Relaxed structures: Ta2NbGe6

Films of Ta2NbGe6 with (001) faces were cut to different thicknesses. Each has the bulk's composition, and bare surfaces. Indices refer to the conventional cell of the ordered crystal (C222). On the hexagonal axes of the simpler crystal in which Nb and Ta aren't told apart, (001) is of the type {0001}. The in-plane lattice was held at the bulk's, and all atoms relaxed.

The (001) surface of Ta2NbGe6 (C222), 6.7 Å film, relaxed in PBEsol (GPAW):
9
Lattice="4.9417 0 0 -2.4695 4.2788 0 0 0 17.5125" pbc="T T F"
Ge 3.626 0.797 6.354
Ge -1.153 3.482 6.354
Ta 1.236 2.139 6.635
Ge 1.189 0.686 8.756
Nb -1.235 2.139 8.756
Ge 1.283 3.593 8.756
Ta 2.471 0 10.878
Ge -0.032 1.538 11.158
Ge 2.504 2.741 11.158

The (001) surface of Ta2NbGe6 (C222), 13.5 Å film, relaxed in PBEsol (GPAW):
18
Lattice="4.9417 0 0 -2.4695 4.2788 0 0 0 24.2559" pbc="T T F"
Ge 3.661 0.831 6.31
Ge -1.189 3.448 6.31
Ta 1.236 2.139 6.613
Ge 1.209 0.654 8.695
Ge 1.263 3.625 8.695
Nb -1.235 2.139 8.795
Ta 2.471 0 11.003
Ge 0.016 1.407 10.99
Ge 2.456 2.872 10.99
Ge 3.716 0.69 13.266
Ta 1.236 2.139 13.253
Ge -1.243 3.589 13.266
Nb -1.235 2.139 15.46
Ge 1.171 0.719 15.56
Ge 1.301 3.56 15.56
Ta 2.471 0 17.643
Ge -0.079 1.524 17.946
Ge 2.551 2.755 17.946

The (001) surface of Ta2NbGe6 (C222), 20.2 Å film, relaxed in PBEsol (GPAW):
27
Lattice="4.9417 0 0 -2.4695 4.2788 0 0 0 30.9992" pbc="T T F"
Ge 3.665 0.834 6.3
Ge -1.193 3.445 6.3
Ta 1.236 2.139 6.616
Ge 1.211 0.646 8.686
Ge 1.261 3.633 8.686
Nb -1.235 2.139 8.793
Ta 2.471 0 11.008
Ge 0.026 1.405 10.973
Ge 2.446 2.873 10.973
Ge 3.734 0.711 13.242
Ta 1.236 2.139 13.249
Ge -1.262 3.567 13.242
Ge 1.212 0.7 15.5
Nb -1.235 2.139 15.5
Ge 1.26 3.579 15.5
Ta 2.471 0 17.75
Ge -0.012 1.401 17.758
Ge 2.484 2.878 17.758
Ge 3.712 0.68 20.026
Ta 1.236 2.139 19.991
Ge -1.24 3.598 20.026
Nb -1.235 2.139 22.207
Ge 1.165 0.726 22.313
Ge 1.307 3.553 22.313
Ta 2.471 0 24.383
Ge -0.083 1.523 24.7
Ge 2.555 2.756 24.7
